Relaxed structures: Li4YTaO6

A uniaxial stress strained Li4YTaO6 along [100]. Positive strain is tensile. Indices refer to the conventional cell of the ordered crystal (C2). The atoms and the rest of the lattice relaxed, so that the only stress is the imposed one.

Li4YTaO6 (C2), +0.8% uniaxial strain along [100], relaxed in PBEsol (VASP):
{"group": "C2", "cell": {"a": 5.327, "b": 9.137, "c": 5.383, "beta": 111.18}, "sites": [["Li", "2a", 0, 0.2614, 0], ["Li", "2a", 0, 0.5745, 0], ["Li", "2b", 0, 0.4246, 0.5], ["Li", "2b", 0, 0.7559, 0.5], ["O", "4c", 0.2274, 0.9145, 0.7745], ["O", "4c", 0.2335, 0.7593, 0.2393], ["O", "4c", 0.2348, 0.0656, 0.2371], ["Ta", "2a", 0, 0.9098, 0], ["Y", "2b", 0, 0.0948, 0.5]]}

Li4YTaO6 (C2), +1.6% uniaxial strain along [100], relaxed in PBEsol (VASP):
{"group": "C2", "cell": {"a": 5.369, "b": 9.112, "c": 5.4, "beta": 111.67}, "sites": [["Li", "2a", 0, 0.2617, 0], ["Li", "2a", 0, 0.5745, 0], ["Li", "2b", 0, 0.425, 0.5], ["Li", "2b", 0, 0.7539, 0.5], ["O", "4c", 0.2265, 0.9147, 0.777], ["O", "4c", 0.2329, 0.7593, 0.2401], ["O", "4c", 0.2339, 0.0662, 0.2389], ["Ta", "2a", 0, 0.9101, 0], ["Y", "2b", 0, 0.0943, 0.5]]}

Li4YTaO6 (C2), +2.4% uniaxial strain along [100], relaxed in PBEsol (VASP):
{"group": "C2", "cell": {"a": 5.411, "b": 9.089, "c": 5.418, "beta": 112.18}, "sites": [["Li", "2a", 0, 0.262, 0], ["Li", "2a", 0, 0.5745, 0], ["Li", "2b", 0, 0.4253, 0.5], ["Li", "2b", 0, 0.7518, 0.5], ["O", "4c", 0.2256, 0.9149, 0.7797], ["O", "4c", 0.2324, 0.7593, 0.2409], ["O", "4c", 0.2329, 0.0669, 0.2408], ["Ta", "2a", 0, 0.9105, 0], ["Y", "2b", 0, 0.0938, 0.5]]}

Li4YTaO6 (C2), +2.4% uniaxial strain along [100], other dimensions held, relaxed in PBEsol (VASP):
{"group": "C2", "cell": {"a": 5.411, "b": 9.162, "c": 5.385, "beta": 111.17}, "sites": [["Li", "2a", 0, 0.2633, 0], ["Li", "2a", 0, 0.574, 0], ["Li", "2b", 0, 0.4265, 0.5], ["Li", "2b", 0, 0.7562, 0.5], ["O", "4c", 0.2253, 0.9148, 0.7754], ["O", "4c", 0.2315, 0.7587, 0.2394], ["O", "4c", 0.2316, 0.0643, 0.2378], ["Ta", "2a", 0, 0.9091, 0], ["Y", "2b", 0, 0.0953, 0.5]]}
